Relaxed structures: Ga2TeSe

In Ga2TeSe, one Se atom in 8 was replaced by P, As or Sb. All runs used one cell of 32 atoms, in which the atoms and the lattice relaxed.

Ga2TeSe (P63mc), relaxed in PBE+D3(BJ) (VASP):
{"group": "P6_3mc", "cell": {"a": 3.935, "c": 16.371}, "sites": [["Ga", "2b", "1/3", "2/3", 0.679], ["Ga", "2b", "1/3", "2/3", 0.828], ["Se", "2b", "1/3", "2/3", 0.3958], ["Te", "2b", "1/3", "2/3", 0.0972]]}

P substituting for Se in Ga2TeSe (P63mc), 1 in 8, spin-polarized, relaxed in PBE+D3(BJ) (VASP):
{"group": "P3m1", "cell": {"a": 7.87, "c": 16.054}, "sites": [["Ga", "1a", 0, 0, 0.6752], ["Ga", "1a", 0, 0, 0.8274], ["Ga", "1c", "2/3", "1/3", 0.179], ["Ga", "1c", "2/3", "1/3", 0.3313], ["Ga", "3d", 0.0005, 0.5003, 0.8272], ["Ga", "3d", 0.001, 0.5005, 0.6749], ["Ga", "3d", 0.1558, 0.3117, 0.3348], ["Ga", "3d", 0.166, 0.332, 0.1818], ["P", "1a", 0, 0, 0.4008], ["Se", "1c", "2/3", "1/3", 0.8959], ["Se", "3d", 0.0013, 0.5007, 0.3957], ["Se", "3d", 0.1666, 0.3333, 0.8964], ["Te", "1a", 0, 0, 0.0966], ["Te", "1c", "2/3", "1/3", 0.5926], ["Te", "3d", 0.0018, 0.5009, 0.0979], ["Te", "3d", 0.1662, 0.3324, 0.5916]]}

As substituting for Se in Ga2TeSe (P63mc), 1 in 8, spin-polarized, relaxed in PBE+D3(BJ) (VASP):
{"group": "P3m1", "cell": {"a": 7.891, "c": 16.085}, "sites": [["As", "1a", 0, 0, 0.4061], ["Ga", "1a", 0, 0, 0.6757], ["Ga", "1a", 0, 0, 0.8276], ["Ga", "1c", "2/3", "1/3", 0.1782], ["Ga", "1c", "2/3", "1/3", 0.3303], ["Ga", "3d", 0.0004, 0.5002, 0.8276], ["Ga", "3d", 0.0004, 0.5002, 0.6755], ["Ga", "3d", 0.1586, 0.3172, 0.3337], ["Ga", "3d", 0.1664, 0.3328, 0.1809], ["Se", "1c", "2/3", "1/3", 0.8959], ["Se", "3d", 0.0014, 0.5007, 0.3947], ["Se", "3d", 0.1667, 0.3334, 0.8962], ["Te", "1a", 0, 0, 0.097], ["Te", "1c", "2/3", "1/3", 0.5932], ["Te", "3d", 0.0016, 0.5008, 0.0972], ["Te", "3d", 0.1664, 0.3328, 0.5928]]}

Sb substituting for Se in Ga2TeSe (P63mc), 1 in 8, spin-polarized, relaxed in PBE+D3(BJ) (VASP):
{"group": "P3m1", "cell": {"a": 7.933, "c": 16.16}, "sites": [["Ga", "1a", 0, 0, 0.6775], ["Ga", "1a", 0, 0, 0.8288], ["Ga", "1c", "2/3", "1/3", 0.1763], ["Ga", "1c", "2/3", "1/3", 0.3281], ["Ga", "3d", 0.0003, 0.5001, 0.8287], ["Ga", "3d", 0.1643, 0.3286, 0.3309], ["Ga", "3d", 0.1674, 0.3347, 0.179], ["Ga", "3d", 0.5002, 0.0005, 0.6771], ["Sb", "1a", 0, 0, 0.4126], ["Se", "1c", "2/3", "1/3", 0.896], ["Se", "3d", 0.0013, 0.5007, 0.393], ["Se", "3d", 0.1668, 0.3336, 0.8964], ["Te", "1a", 0, 0, 0.0976], ["Te", "1c", "2/3", "1/3", 0.5948], ["Te", "3d", 0.0009, 0.5005, 0.0957], ["Te", "3d", 0.1666, 0.3332, 0.5955]]}
